Relaxed structures: Nb2GaC

In Nb2GaC, every Nb atom was replaced by Ti, Hf or W. Each began in the structure of Nb2GaC, and the atoms and the lattice relaxed within its symmetry.

Nb2GaC (R3m), relaxed in r2SCAN (our DFT code):
{"group": "R3m", "cell": {"a": 3.114, "c": 20.577}, "sites": [["C", "3a", 0, 0, 0.3926], ["Ga", "3a", 0, 0, 0.5603], ["Nb", "3a", 0, 0, 0.7865], ["Nb", "3a", 0, 0, 0.9991]]}

Nb2GaC (R3m), relaxed in LDA (GPAW):
{"group": "R3m", "cell": {"a": 3.074, "c": 20.215}, "sites": [["C", "3a", 0, 0, 0.6073], ["Ga", "3a", 0, 0, 0.4398], ["Nb", "3a", 0, 0, 0.0007], ["Nb", "3a", 0, 0, 0.2137]]}

Nb2GaC (R3m), relaxed in SOGGA11 (VASP):
{"group": "R3m", "cell": {"a": 3.132, "c": 20.713}, "sites": [["C", "3a", 0, 0, 0.3926], ["Ga", "3a", 0, 0, 0.5604], ["Nb", "3a", 0, 0, 0.0008], ["Nb", "3a", 0, 0, 0.7848]]}

Nb2GaC (R3m), relaxed in r2SCAN+SOC (our DFT code):
{"group": "R3m", "cell": {"a": 3.114, "c": 20.579}, "sites": [["C", "3a", 0, 0, 0.3926], ["Ga", "3a", 0, 0, 0.5603], ["Nb", "3a", 0, 0, 0.7865], ["Nb", "3a", 0, 0, 0.999]]}

Nb2GaC (R3m), relaxed in HSE06 (our DFT code):
{"group": "R3m", "cell": {"a": 3.1, "c": 20.572}, "sites": [["C", "3a", 0, 0, 0.3927], ["Ga", "3a", 0, 0, 0.5603], ["Nb", "3a", 0, 0, 0.7856], ["Nb", "3a", 0, 0, 0.9999]]}

Ti2GaC (R3m), relaxed in PBEsol (our DFT code):
{"group": "R3m", "cell": {"a": 3.037, "c": 20.073}, "sites": [["C", "3a", 0, 0, 0.6078], ["Ga", "3a", 0, 0, 0.4401], ["Ti", "3a", 0, 0, 0.2168], ["Ti", "3a", 0, 0, 0.9968]]}

Ti2GaC (R3m), relaxed in SOGGA11 (VASP):
{"group": "R3m", "cell": {"a": 3.106, "c": 20.536}, "sites": [["C", "3a", 0, 0, 0.6079], ["Ga", "3a", 0, 0, 0.44], ["Ti", "3a", 0, 0, 0.2175], ["Ti", "3a", 0, 0, 0.9961]]}

Ti2GaC (R3m), relaxed in r2SCAN+SOC (our DFT code):
{"group": "R3m", "cell": {"a": 3.059, "c": 20.197}, "sites": [["C", "3a", 0, 0, 0.608], ["Ga", "3a", 0, 0, 0.4401], ["Ti", "3a", 0, 0, 0.2167], ["Ti", "3a", 0, 0, 0.9967]]}

Ti2GaC (R3m), relaxed in HSE06 (our DFT code):
{"group": "R3m", "cell": {"a": 3.045, "c": 20.204}, "sites": [["C", "3a", 0, 0, 0.6079], ["Ga", "3a", 0, 0, 0.4402], ["Ti", "3a", 0, 0, 0.2171], ["Ti", "3a", 0, 0, 0.9962]]}

Hf2GaC (R3m), relaxed in PBEsol (our DFT code):
{"group": "R3m", "cell": {"a": 3.241, "c": 21.036}, "sites": [["C", "3a", 0, 0, 0.608], ["Ga", "3a", 0, 0, 0.4401], ["Hf", "3a", 0, 0, 0.2143], ["Hf", "3a", 0, 0, 0.9991]]}

Hf2GaC (R3m), relaxed in SOGGA11 (VASP):
{"group": "R3m", "cell": {"a": 3.307, "c": 21.487}, "sites": [["C", "3a", 0, 0, 0.3918], ["Ga", "3a", 0, 0, 0.5599], ["Hf", "3a", 0, 0, 0.0019], ["Hf", "3a", 0, 0, 0.7849]]}

Hf2GaC (R3m), relaxed in r2SCAN+SOC (our DFT code):
{"group": "R3m", "cell": {"a": 3.262, "c": 21.112}, "sites": [["C", "3a", 0, 0, 0.6083], ["Ga", "3a", 0, 0, 0.4401], ["Hf", "3a", 0, 0, 0.2141], ["Hf", "3a", 0, 0, 0.999]]}

Hf2GaC (R3m), relaxed in HSE06 (our DFT code):
{"group": "R3m", "cell": {"a": 3.267, "c": 21.259}, "sites": [["C", "3a", 0, 0, 0.6081], ["Ga", "3a", 0, 0, 0.4401], ["Hf", "3a", 0, 0, 0.2147], ["Hf", "3a", 0, 0, 0.9985]]}

W2GaC (R3m), relaxed in LDA (GPAW):
{"group": "R3m", "cell": {"a": 2.968, "c": 19.986}, "sites": [["C", "3a", 0, 0, 0.607], ["Ga", "3a", 0, 0, 0.44], ["W", "3a", 0, 0, 0.0016], ["W", "3a", 0, 0, 0.2129]]}

W2GaC (R3m), relaxed in SOGGA11 (VASP):
{"group": "R3m", "cell": {"a": 3.048, "c": 20.236}, "sites": [["C", "3a", 0, 0, 0.3928], ["Ga", "3a", 0, 0, 0.5604], ["W", "3a", 0, 0, 0.7857], ["W", "3a", 0, 0, 0.9996]]}

W2GaC (R3m), relaxed in r2SCAN+SOC (our DFT code):
{"group": "R3m", "cell": {"a": 2.947, "c": 20.705}, "sites": [["C", "3a", 0, 0, 0.393], ["Ga", "3a", 0, 0, 0.5599], ["W", "3a", 0, 0, 0.7889], ["W", "3a", 0, 0, 0.9967]]}

W2GaC (R3m), relaxed in HSE06 (our DFT code):
{"group": "R3m", "cell": {"a": 3.008, "c": 20.048}, "sites": [["C", "3a", 0, 0, 0.6072], ["Ga", "3a", 0, 0, 0.4397], ["W", "3a", 0, 0, 0.0005], ["W", "3a", 0, 0, 0.2141]]}

W2GaC (R3m), held on the lattice of Nb2GaC, relaxed in r2SCAN (our DFT code):
{"group": "R3m", "cell": {"a": 3.114, "c": 20.577}, "sites": [["C", "3a", 0, 0, 0.6074], ["Ga", "3a", 0, 0, 0.4393], ["W", "3a", 0, 0, 0.2164], ["W", "3a", 0, 0, 0.9984]]}

W2GaC (R3m), held on the lattice of Nb2GaC, relaxed in PBEsol (our DFT code):
{"group": "R3m", "cell": {"a": 3.097, "c": 20.419}, "sites": [["C", "3a", 0, 0, 0.6072], ["Ga", "3a", 0, 0, 0.4396], ["W", "3a", 0, 0, 0.2163], ["W", "3a", 0, 0, 0.9984]]}

W2GaC (R3m), held on the lattice of Nb2GaC, relaxed in SOGGA11 (VASP):
{"group": "R3m", "cell": {"a": 3.132, "c": 20.714}, "sites": [["C", "3a", 0, 0, 0.6074], ["Ga", "3a", 0, 0, 0.4392], ["W", "3a", 0, 0, 0.2174], ["W", "3a", 0, 0, 0.9975]]}

W2GaC (R3m), held on the lattice of Nb2GaC, relaxed in r2SCAN+SOC (our DFT code):
{"group": "R3m", "cell": {"a": 3.114, "c": 20.579}, "sites": [["C", "3a", 0, 0, 0.6074], ["Ga", "3a", 0, 0, 0.4394], ["W", "3a", 0, 0, 0.2164], ["W", "3a", 0, 0, 0.9984]]}

W2GaC (R3m), held on the lattice of Nb2GaC, relaxed in HSE06 (our DFT code):
{"group": "R3m", "cell": {"a": 3.1, "c": 20.572}, "sites": [["C", "3a", 0, 0, 0.6073], ["Ga", "3a", 0, 0, 0.4393], ["W", "3a", 0, 0, 0.2169], ["W", "3a", 0, 0, 0.998]]}
